TiMo3S7Se (P3m1)

TiMo3S7Se was built from WMo3S7Se (P3m1; itself made from MoS2 by substitution) by replacing W by Ti.

Method
PBE+D3(BJ): plane-wave DFT (VASP), gave the structure

Computing times, on virtual CPUs of a shared server
Method | k-points | One run
PBE+D3(BJ) (VASP) | 13×13×2 | 97 s on 12 CPUs
One run is the wall time to compute the 12-atom cell from scratch, at fixed geometry with those k-points, plus any analysis of its bands, orbitals and charges, which differs between methods.

The density of states is a broadened average over interpolated bands, and can be 20% or more from the value at the Fermi level itself. The formation energy's elemental references include the S8 molecule.

Structure
Trigonal, P3m1 (No. 156), with a = 3.198 Å, c = 24.070 Å
S 1a (0, 0, 0.1860), 1b (1/3, 2/3, 0.4435), 1a (0, 0, 0.0573), 1b (1/3, 2/3, 0.8106), 1a (0, 0, 0.6911), 1b (1/3, 2/3, 0.9379), 1a (0, 0, 0.5625)
Se 1b (1/3, 2/3, 0.3085)
Mo 1b (1/3, 2/3, 0.1217), 1a (0, 0, 0.3799), 1b (1/3, 2/3, 0.6267)
Ti 1a (0, 0, 0.8742)

Properties
Property | PBE+D3(BJ)
Formation energy (eV/atom) | −1.020
Volume per atom (Å³) | 17.76
Density of states within 0.4 eV of E_F (states/eV per atom) | 0.14

It has no band gap in PBE+D3(BJ), and the states at the Fermi level are mainly Ti d, S p and Mo d.